Relaxed structures: HfZrTiN3

One point defect at a time was put into HfZrTiN3: N vacancy (site 3 of 3); Zr vacancy; Ti-on-Zr antisite. The perfect cell has 30 atoms. Its lattice was held, and the atoms relaxed.

HfZrTiN3 (Imm2), relaxed in PBEsol (VASP):
{"group": "Imm2", "cell": {"a": 3.137, "b": 4.437, "c": 9.399}, "sites": [["Hf", "2a", 0, 0, 0.3345], ["N", "2b", 0, 0.5, 0.3406], ["N", "2b", 0, 0.5, 0.6647], ["N", "2b", 0, 0.5, 0.9951], ["Ti", "2a", 0, 0, 0.0012], ["Zr", "2a", 0, 0, 0.664]]}

A neutral N vacancy (site 3 of 3) in HfZrTiN3 (Imm2), 30-atom cell, relaxed in PBEsol (VASP):
29
Lattice="4.7049 2.2186 -4.6994 4.7049 2.2186 4.6994 6.2732 -4.4372 0" pbc="T T T"
Ti 4.794 2.215 -4.617
N 9.41 -2.219 -3.18
Zr 6.273 0 -3.174
Zr 9.422 -0.005 -3.159
N 6.286 2.222 -3.144
Hf 7.846 -2.221 -1.561
Hf 10.973 -2.216 -1.561
Hf 7.841 2.162 -1.567
N 4.716 -0.003 -1.495
N 7.83 0.003 -1.495
N 10.985 -0.001 -1.5
N 6.271 -2.228 -0.057
N 6.275 2.228 -0.057
N 9.41 -2.219 -0.046
Ti 3.107 -0.012 0.003
Ti 6.273 0 0.037
Ti 9.44 0.012 0.003
N 9.397 2.232 -0.047
Ti 12.457 0.003 0.082
Zr 7.807 -2.209 1.512
N 4.706 -0.003 1.542
N 7.84 0.003 1.542
Zr 4.739 2.209 1.512
Zr 7.829 2.223 1.541
N 10.966 -0.003 1.555
Hf 6.273 0 3.146
Hf 9.41 0.056 3.132
N 6.266 2.219 3.199
N 7.854 -0.014 4.653

A neutral Zr vacancy in HfZrTiN3 (Imm2), 30-atom cell, relaxed in PBEsol (VASP):
29
Lattice="4.7049 2.2186 -4.6994 4.7049 2.2186 4.6994 6.2732 -4.4372 0" pbc="T T T"
N 9.408 -2.24 -3.139
Zr 9.415 -0.065 -3.15
Zr 6.268 0.065 -3.15
N 6.275 2.24 -3.139
Hf 7.767 -2.282 -1.624
Hf 7.916 2.282 -1.624
N 4.707 -0.005 -1.515
N 7.841 0 -1.515
N 10.976 0.006 -1.515
Hf 4.705 2.219 -1.448
N 9.361 -2.212 -0.069
N 6.322 2.212 -0.069
N 6.271 -2.214 -0.037
Ti 6.224 0.049 0.031
Ti 9.459 -0.049 0.031
N 9.412 2.214 -0.037
Ti 12.453 -0.084 0.051
Ti 3.23 0.084 0.051
Zr 7.903 -2.231 1.543
N 4.736 -0.033 1.522
N 7.841 0 1.538
N 10.947 0.033 1.522
Zr 7.78 2.231 1.543
Hf 9.426 -0.053 3.107
Hf 6.256 0.053 3.107
N 9.356 -2.216 3.261
N 6.327 2.216 3.261
N 7.841 0 4.665
Ti 4.705 2.219 4.651

A neutral Ti-on-Zr antisite in HfZrTiN3 (Imm2), 30-atom cell, relaxed in PBEsol (VASP):
30
Lattice="4.7049 2.2186 -4.6994 4.7049 2.2186 4.6994 6.2732 -4.4372 0" pbc="T T T"
N 9.415 -2.212 -3.154
Zr 6.278 -0.004 -3.158
Zr 9.405 0.004 -3.158
N 6.268 2.212 -3.154
Hf 7.835 -2.238 -1.564
Hf 7.848 2.238 -1.564
N 4.703 -0.004 -1.506
N 7.841 0 -1.488
N 10.98 0.004 -1.506
Hf 4.705 2.219 -1.53
N 6.278 -2.214 -0.039
N 9.435 -2.219 -0.012
Ti 3.174 0.025 0.037
Ti 6.242 0.023 0.019
Ti 9.441 -0.023 0.019
Ti 12.509 -0.025 0.037
N 6.248 2.219 -0.012
N 9.405 2.214 -0.039
Zr 7.862 -2.222 1.547
N 7.841 0 1.543
Ti 4.705 2.219 1.501
Zr 7.821 2.222 1.547
N 10.982 -0.06 1.551
N 4.701 0.06 1.551
Hf 6.261 0.024 3.133
Hf 9.422 -0.024 3.133
N 9.447 -2.22 3.166
N 6.236 2.22 3.166
N 7.841 0 4.645
Ti 4.705 2.219 4.687
